Relaxed structures: ZrSiC2

One point defect at a time was put into ZrSiC2: C vacancy (site 3 of 6); Zr-on-Si antisite (site 1 of 3); Zr vacancy (site 2 of 3). The perfect cell has 36 atoms. Its lattice was held, and the atoms relaxed.

A neutral C vacancy (site 3 of 6) in ZrSiC2 (P3m1), 36-atom cell, spin-polarized, relaxed in PBE (Quantum ESPRESSO):
{"group": "P31m", "cell": {"a": 5.76, "c": 16.867}, "sites": [["C", "1a", 0, 0, 0.9457], ["C", "2b", "1/3", "2/3", 0.3206], ["C", "2b", "1/3", "2/3", 0.9518], ["C", "3c", 0, 0.3294, 0.4631], ["C", "3c", 0, 0.3372, 0.7614], ["C", "3c", 0, 0.6667, 0.6129], ["C", "3c", 0, 0.6779, 0.1356], ["Si", "3c", 0, 0.3343, 0.6497], ["Si", "3c", 0, 0.3611, 0.3498], ["Si", "3c", 0, 0.6681, 0.4992], ["Zr", "1a", 0, 0, 0.1971], ["Zr", "1a", 0, 0, 0.8161], ["Zr", "2b", "1/3", "2/3", 0.1853], ["Zr", "2b", "1/3", "2/3", 0.8196], ["Zr", "3c", 0, 0.6709, 0.0043]]}

A neutral Zr-on-Si antisite (site 1 of 3) in ZrSiC2 (P3m1), 36-atom cell, relaxed in PBE (Quantum ESPRESSO):
{"group": "P31m", "cell": {"a": 5.76, "c": 16.867}, "sites": [["C", "1a", 0, 0, 0.4749], ["C", "1a", 0, 0, 0.7638], ["C", "2b", "1/3", "2/3", 0.4637], ["C", "2b", "1/3", "2/3", 0.7627], ["C", "3c", 0, 0.3335, 0.1335], ["C", "3c", 0, 0.3855, 0.6128], ["C", "3c", 0, 0.6658, 0.9498], ["C", "3c", 0, 0.6707, 0.3206], ["Si", "1a", 0, 0, 0.3563], ["Si", "2b", "1/3", "2/3", 0.3513], ["Si", "2b", "1/3", "2/3", 0.6504], ["Si", "3c", 0, 0.3526, 0.5021], ["Zr", "1a", 0, 0, 0.6346], ["Zr", "3c", 0, 0.3329, 0.0024], ["Zr", "3c", 0, 0.6672, 0.1857], ["Zr", "3c", 0, 0.6677, 0.8183]]}

A neutral Zr vacancy (site 2 of 3) in ZrSiC2 (P3m1), 36-atom cell, spin-polarized, relaxed in PBE (Quantum ESPRESSO):
{"group": "P31m", "cell": {"a": 5.76, "c": 16.867}, "sites": [["C", "1a", 0, 0, 0.3185], ["C", "1a", 0, 0, 0.9623], ["C", "2b", "1/3", "2/3", 0.3212], ["C", "2b", "1/3", "2/3", 0.948], ["C", "3c", 0, 0.3325, 0.4658], ["C", "3c", 0, 0.3407, 0.7589], ["C", "3c", 0, 0.6619, 0.1342], ["C", "3c", 0, 0.6667, 0.6134], ["Si", "3c", 0, 0.3303, 0.6489], ["Si", "3c", 0, 0.3321, 0.3518], ["Si", "3c", 0, 0.6657, 0.5001], ["Zr", "1a", 0, 0, 0.1824], ["Zr", "2b", "1/3", "2/3", 0.1869], ["Zr", "2b", "1/3", "2/3", 0.8196], ["Zr", "3c", 0, 0.6627, 0.0032]]}
